Relaxed structures: Sb2S2Se

In Sb2S2Se, every Sb atom was replaced by Sc or In. Each began in the structure of Sb2S2Se, and the atoms and the lattice relaxed within its symmetry.

Sb2S2Se (R-3m), relaxed in r2SCAN+D4 (VASP):
{"group": "R-3m", "cell": {"a": 3.935, "c": 28.38}, "sites": [["S", "6c", 0, 0, 0.2163], ["Sb", "6c", 0, 0, 0.401], ["Se", "3a", 0, 0, 0]]}

Sb2S2Se (R-3m), relaxed in SCAN+rVV10 (VASP):
{"group": "R-3m", "cell": {"a": 3.941, "c": 28.201}, "sites": [["S", "6c", 0, 0, 0.2148], ["Sb", "6c", 0, 0, 0.4016], ["Se", "3a", 0, 0, 0]]}

Sb2S2Se (R-3m), relaxed in LDA (SIESTA) (doubtful: it relaxed to a cell whose proportions differ from the given one's by over 8%):
{"group": "R-3m", "cell": {"a": 3.944, "c": 26.656}, "sites": [["S", "6c", 0, 0, 0.2079], ["Sb", "6c", 0, 0, 0.405], ["Se", "3a", 0, 0, 0]]}

Sc2S2Se (R-3m), relaxed in SCAN+rVV10 (VASP):
{"group": "R-3m", "cell": {"a": 3.782, "c": 27.15}, "sites": [["S", "6c", 0, 0, 0.2234], ["Sc", "6c", 0, 0, 0.4002], ["Se", "3a", 0, 0, 0]]}

Sc2S2Se (R-3m), relaxed in LDA (SIESTA):
{"group": "R-3m", "cell": {"a": 3.709, "c": 26.407}, "sites": [["S", "6c", 0, 0, 0.2211], ["Sc", "6c", 0, 0, 0.4007], ["Se", "3a", 0, 0, 0]]}

In2S2Se (R-3m), relaxed in r2SCAN+D4 (VASP):
{"group": "R-3m", "cell": {"a": 3.858, "c": 27.383}, "sites": [["In", "6c", 0, 0, 0.4022], ["S", "6c", 0, 0, 0.2209], ["Se", "3a", 0, 0, 0]]}

In2S2Se (R-3m), relaxed in LDA (SIESTA):
{"group": "R-3m", "cell": {"a": 3.845, "c": 25.874}, "sites": [["In", "6c", 0, 0, 0.4053], ["S", "6c", 0, 0, 0.2145], ["Se", "3a", 0, 0, 0]]}

In2S2Se (R-3m), held on the lattice of Sb2S2Se, relaxed in HSE06+D3 (VASP):
{"group": "R-3m", "cell": {"a": 3.907, "c": 28.751}, "sites": [["In", "6c", 0, 0, 0.3988], ["S", "6c", 0, 0, 0.2277], ["Se", "3a", 0, 0, 0]]}

In2S2Se (R-3m), held on the lattice of Sb2S2Se, relaxed in rev-vdW-DF2 (VASP):
{"group": "R-3m", "cell": {"a": 3.96, "c": 27.872}, "sites": [["In", "6c", 0, 0, 0.4014], ["S", "6c", 0, 0, 0.2226], ["Se", "3a", 0, 0, 0]]}

In2S2Se (R-3m), held on the lattice of Sb2S2Se, relaxed in r2SCAN+D3(BJ) (VASP):
{"group": "R-3m", "cell": {"a": 3.929, "c": 28.174}, "sites": [["In", "6c", 0, 0, 0.4002], ["S", "6c", 0, 0, 0.2251], ["Se", "3a", 0, 0, 0]]}

In2S2Se (R-3m), held on the lattice of Sb2S2Se, relaxed in SCAN+rVV10 (VASP):
{"group": "R-3m", "cell": {"a": 3.941, "c": 28.199}, "sites": [["In", "6c", 0, 0, 0.3991], ["S", "6c", 0, 0, 0.2264], ["Se", "3a", 0, 0, 0]]}

In2S2Se (R-3m), held on the lattice of Sb2S2Se, relaxed in LDA (SIESTA) (doubtful: it relaxed to a cell whose proportions differ from the given one's by over 8%):
{"group": "R-3m", "cell": {"a": 3.944, "c": 26.654}, "sites": [["In", "6c", 0, 0, 0.4034], ["S", "6c", 0, 0, 0.2192], ["Se", "3a", 0, 0, 0]]}
